Crystal record: AgAlTe2 (Amm2)

This crystal was derived from LiAlTe2 (Amm2; itself made from SnSe by substitution) by replacing Li by Ag.

The geometry is from PBE+D3(BJ) (Quantum ESPRESSO, 50 Ry cutoff) under symmetry constraints. Values from r2SCAN+D3(BJ)-ATM (our DFT code) follow a separate relaxation.

Computing times, on virtual CPUs of a shared Intel Xeon (Granite Rapids) server
Method | k-points | One run
PBE+D3(BJ) (Quantum ESPRESSO) | 10×10×10 | 2.4 min on 6 CPUs
r2SCAN+D3(BJ)-ATM (our DFT code) | 10×10×10 | not given
One run is the wall time to compute the 4-atom cell from scratch, at fixed geometry with those k-points, plus any analysis of its bands, orbitals and charges, which differs between methods.

A machine-learned potential finds that this structure, once disturbed, distorts and gains at least 62 meV per atom. The density of states is a broadened average over interpolated bands, and can be 20% or more from the value at the Fermi level itself. The Fermi velocity is from interpolated bands, which at times puts it 10 to 20% too low.

data_AgAlTe2
_symmetry_space_group_name_H-M 'Amm2'
_symmetry_Int_Tables_number 38
_cell_length_a 3.915
_cell_length_b 3.891
_cell_length_c 13.699
_cell_angle_alpha 90
_cell_angle_beta 90
_cell_angle_gamma 90
loop_
_atom_site_label
_atom_site_fract_x
_atom_site_fract_y
_atom_site_fract_z
Ag1 0.5 0 0.8312
Al1 0 0 0.1784
Te1 0 0 0.3745
Te2 0.5 0 0.6159

Method | Formation energy (eV/atom) | Volume per atom (Å³) | Density of states at E_F (states/eV per atom) | Mean Fermi velocity (10⁵ m/s)
PBE+D3(BJ) | −0.086 | 26.08 | 0.24 | 9.1
r2SCAN+D3(BJ)-ATM | −0.164 | 27.37 | 0.21 | 9.9

It has no band gap in PBE+D3(BJ).

A sample of this composition has been made, with a cell that fits I-42d (quoted by Yuan et al., 2023).